Relaxed structures: In2GaAs2Sb

In In2GaAs2Sb, one Ga atom in 4 (next to 4 As) was replaced by Al, Si or Sn. All runs used one cell of 24 atoms, in which the atoms and the lattice relaxed.

In2GaAs2Sb (Pmm2), relaxed in HSE12 (our DFT code):
{"group": "Pmm2", "cell": {"a": 4.302, "b": 4.308, "c": 18.331}, "sites": [["As", "1a", 0, 0, 0.3219], ["As", "1d", 0.5, 0.5, 0.1785], ["As", "1d", 0.5, 0.5, 0.4883], ["As", "1d", 0.5, 0.5, 0.8446], ["Ga", "1b", 0, 0.5, 0.2503], ["Ga", "1b", 0, 0.5, 0.9173], ["In", "1b", 0, 0.5, 0.5717], ["In", "1c", 0.5, 0, 0.095], ["In", "1c", 0.5, 0, 0.4053], ["In", "1c", 0.5, 0, 0.7607], ["Sb", "1a", 0, 0, 0.0001], ["Sb", "1a", 0, 0, 0.6662]]}

In2GaAs2Sb (Pmm2), relaxed in LDA (CP2K):
{"group": "Pmm2", "cell": {"a": 4.267, "b": 4.281, "c": 18.184}, "sites": [["As", "1a", 0, 0, 0.3213], ["As", "1d", 0.5, 0.5, 0.1786], ["As", "1d", 0.5, 0.5, 0.4882], ["As", "1d", 0.5, 0.5, 0.8449], ["Ga", "1b", 0, 0.5, 0.2502], ["Ga", "1b", 0, 0.5, 0.9175], ["In", "1b", 0, 0.5, 0.5717], ["In", "1c", 0.5, 0, 0.0953], ["In", "1c", 0.5, 0, 0.4051], ["In", "1c", 0.5, 0, 0.7611], ["Sb", "1a", 0, 0, 0.6662], ["Sb", "1a", 0, 0, 0.9998]]}

Al substituting for Ga (next to 4 As) in In2GaAs2Sb (Pmm2), 1 in 4, relaxed in r2SCAN (our DFT code):
24
Lattice="-4.3243 -4.3109 0 4.3243 -4.3109 0 0 4.3109 18.3956" pbc="T T T"
Sb 0.001 -4.311 0.002
Sb -0.001 0 0.002
In 0 -6.466 1.764
In 0 -2.155 1.764
As -2.162 -2.153 3.3
As 2.162 -2.158 3.3
Ga -2.162 -4.311 4.606
Al 2.162 -4.311 4.605
As 0.003 -4.311 5.901
As -0.003 0 5.901
In 0 -6.466 7.444
In 0 -2.155 7.444
As -2.162 -2.155 8.97
As 2.162 -2.156 8.97
In -2.162 0 10.506
In 2.162 0 10.505
Sb 0 -4.311 12.252
Sb 0 0 12.252
In 0 -2.155 14.006
In 0 2.155 14.006
As -2.162 -2.155 15.546
As 2.162 -2.156 15.546
Ga -2.162 0 16.88
Ga 2.162 0 16.879

Al substituting for Ga (next to 4 As) in In2GaAs2Sb (Pmm2), 1 in 4, relaxed in PBEsol (our DFT code):
24
Lattice="-4.3124 -4.297 0 4.3124 -4.297 0 0 4.297 18.3101" pbc="T T T"
Sb 0.001 -4.297 0.002
Sb 4.311 -4.297 0.002
In 0 -6.446 1.757
In 0 -2.149 1.757
As -2.156 -2.149 3.283
As 2.156 -2.148 3.283
Ga -2.156 -4.297 4.585
Al 2.156 -4.297 4.583
As 0 -4.297 5.874
As 0 0 5.874
In 0 -6.446 7.411
In 0 -2.149 7.411
As 2.156 -2.15 8.93
As -2.156 -2.147 8.93
In -2.156 0 10.46
In 2.156 0 10.456
Sb -0.001 -4.297 12.195
Sb 0.001 0 12.195
In 0 -2.149 13.941
In 0 2.149 13.941
As -2.156 -2.148 15.473
As 2.156 -2.149 15.473
Ga -2.156 0 16.8
Ga 2.156 0 16.798

Al substituting for Ga (next to 4 As) in In2GaAs2Sb (Pmm2), 1 in 4, relaxed in HSE06 (our DFT code):
24
Lattice="-4.3236 -4.3121 0 4.3236 -4.3121 0 0 4.3121 18.3853" pbc="T T T"
Sb 0 -4.312 0.005
Sb 0 0 0.005
In 0 -6.468 1.758
In 0 -2.156 1.758
As -2.162 -2.152 3.293
As 2.162 -2.16 3.293
Ga -2.162 -4.312 4.604
Al 2.162 -4.312 4.603
As 0.005 -4.312 5.906
As -0.005 0 5.906
In 0 -6.468 7.447
In 0 -2.156 7.447
As -2.162 -2.156 8.972
As 2.162 -2.156 8.972
In -2.162 0 10.505
In 2.162 0 10.506
Sb 0 -4.312 12.245
Sb 0 0 12.245
In 0 -2.156 13.989
In 0 2.156 13.989
As -2.162 -2.156 15.529
As 2.162 -2.156 15.529
Ga -2.162 0 16.868
Ga 2.162 0 16.868

Al substituting for Ga (next to 4 As) in In2GaAs2Sb (Pmm2), 1 in 4, relaxed in HSE12 (our DFT code):
24
Lattice="-4.3125 -4.2984 0 4.3125 -4.2984 0 0 4.2984 18.3543" pbc="T T T"
Sb 0 -4.298 0.004
Sb 0 0 0.004
In 0 -6.448 1.755
In 0 -2.149 1.755
As 2.156 -2.152 3.286
As -2.156 -2.146 3.286
Ga -2.156 -4.298 4.597
Al 2.156 -4.298 4.596
As 0.004 -4.298 5.898
As -0.004 0 5.898
In 0 -6.448 7.435
In 0 -2.149 7.435
As -2.156 -2.149 8.957
As 2.156 -2.149 8.957
In -2.156 0 10.487
In 2.156 0 10.488
Sb 0 -4.298 12.223
Sb 0 0 12.223
In 0 -2.149 13.966
In 0 2.149 13.966
As -2.156 -2.149 15.502
As 2.156 -2.149 15.502
Ga -2.156 0 16.839
Ga 2.156 0 16.839

Al substituting for Ga (next to 4 As) in In2GaAs2Sb (Pmm2), 1 in 4, relaxed in LDA (CP2K):
24
Lattice="-4.2805 -4.2677 0 4.2805 -4.2677 0 0 4.2677 18.1685" pbc="T T T"
Sb 0.001 -4.268 0.001
Sb -0.001 0 0.001
In 0 -6.402 1.736
In 0 -2.134 1.736
As -2.14 -2.133 3.254
As 2.14 -2.134 3.254
Ga -2.14 -4.268 4.547
Al 2.14 -4.268 4.544
As 0.002 -4.268 5.828
As -0.002 0 5.828
In 0 -6.402 7.355
In 0 -2.134 7.355
As -2.14 -2.133 8.865
As 2.14 -2.135 8.865
In -2.14 0 10.384
In 2.14 0 10.381
Sb -0.001 -4.268 12.102
Sb 0.001 0 12.102
In 0 -2.134 13.83
In 0 2.134 13.83
As -2.14 -2.134 15.353
As 2.14 -2.134 15.353
Ga -2.14 0 16.674
Ga 2.14 0 16.672

Si substituting for Ga (next to 4 As) in In2GaAs2Sb (Pmm2), 1 in 4, relaxed in r2SCAN (our DFT code):
24
Lattice="-4.3459 -4.332 0 4.3459 -4.332 0 0 4.332 18.2372" pbc="T T T"
Sb -4.324 -4.332 0.028
Sb -0.022 -4.332 0.028
In 0 -6.498 1.782
In 0 -2.166 1.782
As 2.173 -2.23 3.323
As -2.173 -2.102 3.323
Ga -2.173 -4.332 4.566
Si 2.173 -4.332 4.568
As 0.064 -4.332 5.799
As -0.064 0 5.799
In 0 -6.498 7.349
In 0 -2.166 7.349
As -2.173 -2.192 8.863
As 2.173 -2.14 8.863
In -2.173 0 10.368
In 2.173 0 10.429
Sb 0.018 -4.332 12.138
Sb -0.018 0 12.138
In 0 -2.166 13.888
In 0 2.166 13.888
As -2.173 -2.175 15.423
As 2.173 -2.157 15.423
Ga -2.173 0 16.725
Ga 2.173 0 16.768

Si substituting for Ga (next to 4 As) in In2GaAs2Sb (Pmm2), 1 in 4, relaxed in PBEsol (our DFT code):
24
Lattice="-4.3313 -4.3134 0 4.3313 -4.3134 0 0 4.3134 18.1604" pbc="T T T"
Sb -4.307 -4.313 0.026
Sb -0.024 -4.313 0.026
In 0 -6.47 1.773
In 0 -2.157 1.773
As 2.166 -2.218 3.306
As -2.166 -2.095 3.306
Ga -2.166 -4.313 4.546
Si 2.166 -4.313 4.548
As 0.062 -4.313 5.774
As -0.062 0 5.774
In 0 -6.47 7.321
In 0 -2.157 7.321
As -2.166 -2.186 8.828
As 2.166 -2.127 8.828
In -2.166 0 10.322
In 2.166 0 10.394
Sb 0.023 -4.313 12.087
Sb -0.023 0 12.087
In 0 -2.157 13.831
In 0 2.157 13.831
As -2.166 -2.168 15.357
As 2.166 -2.145 15.357
Ga -2.166 0 16.649
Ga 2.166 0 16.699

Si substituting for Ga (next to 4 As) in In2GaAs2Sb (Pmm2), 1 in 4, relaxed in HSE06 (our DFT code):
24
Lattice="-4.3488 -4.3299 0 4.3488 -4.3299 0 0 4.3299 18.2437" pbc="T T T"
Sb -4.324 -4.33 0.031
Sb -0.025 -4.33 0.031
In 0 -6.495 1.779
In 0 -2.165 1.779
As 2.174 -2.239 3.317
As -2.174 -2.091 3.317
Ga -2.174 -4.33 4.574
Si 2.174 -4.33 4.573
As 0.072 -4.33 5.808
As -0.072 0 5.808
In 0 -6.495 7.359
In 0 -2.165 7.359
As -2.174 -2.191 8.872
As 2.174 -2.139 8.872
In -2.174 0 10.378
In 2.174 0 10.438
Sb 0.017 -4.33 12.14
Sb -0.017 0 12.14
In 0 -2.165 13.885
In 0 2.165 13.885
As -2.174 -2.175 15.418
As 2.174 -2.155 15.418
Ga -2.174 0 16.727
Ga 2.174 0 16.774

Si substituting for Ga (next to 4 As) in In2GaAs2Sb (Pmm2), 1 in 4, relaxed in LDA (CP2K):
24
Lattice="-4.3013 -4.2838 0 4.3013 -4.2838 0 0 4.2838 18.0182" pbc="T T T"
Sb -4.279 -4.284 0.025
Sb -0.022 -4.284 0.025
In 0 -6.426 1.751
In 0 -2.142 1.751
As 2.151 -2.198 3.273
As -2.151 -2.086 3.273
Ga -2.151 -4.284 4.511
Si 2.151 -4.284 4.509
As 0.057 -4.284 5.731
As -0.057 0 5.731
In 0 -6.426 7.266
In 0 -2.142 7.266
As -2.151 -2.17 8.764
As 2.151 -2.113 8.764
In -2.151 0 10.249
In 2.151 0 10.319
Sb 0.022 -4.284 11.994
Sb -0.022 0 11.994
In 0 -2.142 13.719
In 0 2.142 13.719
As -2.151 -2.152 15.236
As 2.151 -2.132 15.236
Ga -2.151 0 16.524
Ga 2.151 0 16.569

Sn substituting for Ga (next to 4 As) in In2GaAs2Sb (Pmm2), 1 in 4, relaxed in r2SCAN (our DFT code):
24
Lattice="-4.3808 -4.365 0 4.3808 -4.365 0 0 4.365 18.4654" pbc="T T T"
In 0 -6.547 1.677
In 0 -2.182 1.677
As -2.19 -2.297 3.209
As 2.19 -2.068 3.209
Ga -2.19 -4.365 4.626
Sn 2.19 -4.365 4.624
As -0.112 -4.365 6.028
As 0.112 0 6.028
In 0 -6.547 7.568
In 0 -2.182 7.568
As -2.19 -2.165 9.067
As 2.19 -2.2 9.067
In -2.19 0 10.616
In 2.19 0 10.576
Sb -0.012 -4.365 12.32
Sb 0.012 0 12.32
In 0 -2.182 14.06
In 0 2.182 14.06
As -2.19 -2.177 15.582
As 2.19 -2.188 15.582
Ga -2.19 0 16.905
Ga 2.19 0 16.877
Sb -0.014 -4.365 18.402
Sb 0.014 0 18.402

Sn substituting for Ga (next to 4 As) in In2GaAs2Sb (Pmm2), 1 in 4, relaxed in PBEsol (our DFT code):
24
Lattice="-4.363 -4.3471 0 4.363 -4.3471 0 0 4.3471 18.3905" pbc="T T T"
In 0 -6.521 1.667
In 0 -2.174 1.667
As -2.181 -2.287 3.191
As 2.181 -2.06 3.191
Ga -2.181 -4.347 4.607
Sn 2.181 -4.347 4.603
As -0.109 -4.347 6.006
As 0.109 0 6.006
In 0 -6.521 7.541
In 0 -2.174 7.541
As -2.181 -2.156 9.034
As 2.181 -2.191 9.034
In 2.181 0 10.534
In -2.181 0 10.577
Sb -0.013 -4.347 12.271
Sb 0.013 0 12.271
In 0 -2.174 14.004
In 0 2.174 14.004
As -2.181 -2.167 15.519
As 2.181 -2.18 15.519
Ga -2.181 0 16.835
Ga 2.181 0 16.804
Sb -0.014 -4.347 18.325
Sb 0.014 0 18.325

Sn substituting for Ga (next to 4 As) in In2GaAs2Sb (Pmm2), 1 in 4, relaxed in HSE06 (our DFT code):
24
Lattice="-4.3767 -4.3638 0 4.3767 -4.3638 0 0 4.3638 18.4992" pbc="T T T"
In 0 -6.546 1.675
In 0 -2.182 1.675
As -2.188 -2.297 3.21
As 2.188 -2.067 3.21
Ga -2.188 -4.364 4.635
Sn 2.188 -4.364 4.627
As -0.11 -4.364 6.048
As 0.11 0 6.048
In 0 -6.546 7.591
In 0 -2.182 7.591
As -2.188 -2.161 9.092
As 2.188 -2.203 9.092
In -2.188 0 10.646
In 2.188 0 10.596
Sb -0.016 -4.364 12.341
Sb 0.016 0 12.341
In 0 -2.182 14.076
In 0 2.182 14.076
As -2.188 -2.172 15.602
As 2.188 -2.191 15.602
Ga -2.188 0 16.938
Ga 2.188 0 16.903
Sb 0.016 0 18.437
Sb 4.36 0 18.437

Sn substituting for Ga (next to 4 As) in In2GaAs2Sb (Pmm2), 1 in 4, relaxed in LDA (CP2K):
24
Lattice="-4.3294 -4.3154 0 4.3294 -4.3154 0 0 4.3154 18.2414" pbc="T T T"
In 0 -6.473 1.651
In 0 -2.158 1.651
As -2.165 -2.26 3.167
As 2.165 -2.055 3.167
Ga -2.165 -4.315 4.567
Sn 2.165 -4.315 4.563
As -0.1 -4.315 5.952
As 0.1 0 5.952
In 0 -6.473 7.477
In 0 -2.158 7.477
As 2.165 -2.171 8.963
As -2.165 -2.144 8.963
In -2.165 0 10.492
In 2.165 0 10.457
Sb -0.011 -4.315 12.173
Sb 0.011 0 12.173
In 0 -2.158 13.886
In 0 2.158 13.886
As -2.165 -2.153 15.393
As 2.165 -2.162 15.393
Ga -2.165 0 16.698
Ga 2.165 0 16.678
Sb -0.01 -4.315 18.178
Sb 0.01 0 18.178
